Relaxed structures: Ag3Cu2Cl5

Biaxial strain was applied to Ag3Cu2Cl5 in the (010) plane. Positive strain is tensile. Indices refer to the conventional cell of the ordered crystal (C2/m). The atoms and the rest of the lattice relaxed, so that the only stress is the imposed one.

Ag3Cu2Cl5 (C2/m), -1% biaxial strain in the (010) plane, relaxed in PBEsol (Quantum ESPRESSO) (doubtful):
{"group": "C2/m", "cell": {"a": 13.027, "b": 4.133, "c": 8.779, "beta": 118.02}, "sites": [["Ag", "2b", 0, 0.5, 0], ["Ag", "4i", 0.1166, 0, 0.3479], ["Cl", "2d", 0, 0.5, 0.5], ["Cl", "4i", 0.0906, 0, 0.9056], ["Cl", "4i", 0.2236, 0.5, 0.3108], ["Cu", "4i", 0.0899, 0, 0.6458]]}

Ag3Cu2Cl5 (C2/m), -2% biaxial strain in the (010) plane, relaxed in PBEsol (Quantum ESPRESSO) (doubtful):
{"group": "C2/m", "cell": {"a": 12.895, "b": 4.162, "c": 8.69, "beta": 118.02}, "sites": [["Ag", "2b", 0, 0.5, 0], ["Ag", "4i", 0.1148, 0, 0.3427], ["Cl", "2d", 0, 0.5, 0.5], ["Cl", "4i", 0.0953, 0, 0.9112], ["Cl", "4i", 0.2222, 0.5, 0.3118], ["Cu", "4i", 0.0905, 0, 0.6463]]}

Ag3Cu2Cl5 (C2/m), -3% biaxial strain in the (010) plane, relaxed in PBEsol (Quantum ESPRESSO) (doubtful):
{"group": "C2/m", "cell": {"a": 12.764, "b": 4.193, "c": 8.602, "beta": 118.02}, "sites": [["Ag", "2b", 0, 0.5, 0], ["Ag", "4i", 0.1131, 0, 0.3372], ["Cl", "2d", 0, 0.5, 0.5], ["Cl", "4i", 0.1, 0, 0.9168], ["Cl", "4i", 0.2209, 0.5, 0.3132], ["Cu", "4i", 0.091, 0, 0.6469]]}

Ag3Cu2Cl5 (C2/m), -3% biaxial strain in the (010) plane, other dimensions held, relaxed in PBEsol (Quantum ESPRESSO) (doubtful):
{"group": "C2/m", "cell": {"a": 12.764, "b": 4.107, "c": 8.602, "beta": 118.02}, "sites": [["Ag", "2b", 0, 0.5, 0], ["Ag", "4i", 0.11, 0, 0.3322], ["Cl", "2d", 0, 0.5, 0.5], ["Cl", "4i", 0.1043, 0, 0.9206], ["Cl", "4i", 0.2219, 0.5, 0.3144], ["Cu", "4i", 0.0915, 0, 0.6483]]}
